Crystal record: Ga2Al2B2Sb3P3 (C2)

This crystal was modelled from GaAlBAs3 (Imm2; itself made from GaAs by substitution) by replacing As by P, then replacing 50% of the P by Sb in an ordered pattern.

We optimised the atoms and lattice with plane-wave r2SCAN in our DFT code, keeping the symmetry. We then ran G0W0@HSE06 (VASP) on the result. For comparison we relaxed it with PBEsol (our DFT code).

Computing times, on virtual CPUs of a shared AMD EPYC server
Method | k-points | One run
r2SCAN (our DFT code) | 6×6×6 | 2.6 min on 1 CPU
PBEsol (our DFT code) | 6×6×6 | 1.7 min on 1 CPU
LAK (VASP) | 6×6×6 | not given
MN15-L (VASP) | 6×6×6 | not given
M06 (VASP) | 3×3×3 | not given
HSE06 (VASP) | 3×3×3 | not given
G0W0@HSE06 (VASP) | 2×2×2 | not given
evGW@r2SCAN (VASP) | 2×2×2 | not given
One run is the wall time to compute the 12-atom cell from scratch, at fixed geometry with those k-points, plus any analysis of its bands, orbitals and charges, which differs between methods.

The G0W0@HSE06 gap is rough, as its basis and k-mesh aren't fully converged. Spin-orbit coupling is left out of the properties listed below, though the crystal holds Sb. The formation energy's elemental references include orthorhombic P.

Monoclinic, C2 (No. 5), with a = 5.447 Å, b = 16.781 Å, c = 5.482 Å, β = 90.2°
B 4c (0.249, 0.2509, 0.201)
Al 4c (0.211, 0.5899, 0.256)
Ga 4c (0.216, 0.4088, 0.745)
Sb 2a (0, 0.9999, 0), 2b (0, 0.1822, 1/2), 2b (0, 0.8184, 1/2)
P 2b (0, 0.4987, 1/2), 2a (0, 0.6832, 0), 2a (0, 0.3185, 0)

At 0 K, r2SCAN finds no imaginary vibration at the zone centre. Its r2SCAN energy of mixing from GaAlBP3 and GaAlBSb3 in the Imm2 structure is +53 meV/atom.

Property | Method and value
Band gap (eV) | r2SCAN gives 0.62, G0W0@HSE06 gives 1.11, PBEsol gives 0.22
Formation energy (eV/atom) | r2SCAN gives −0.088, PBEsol gives −0.002
Volume per atom (Å³) | r2SCAN gives 20.88, PBEsol gives 20.58
Bulk modulus (GPa) | PBEsol gives 81

In r2SCAN the valence edge is mainly Sb p and P p. evGW@r2SCAN tends to overestimate gaps. The self-consistent evGW@r2SCAN in the program VASP gives a band gap of 1.08 eV. M06 typically makes a semiconductor's gap 0.5 eV too wide. The hybrid M06 in the program VASP disagrees on the band gap, giving 1.72 eV.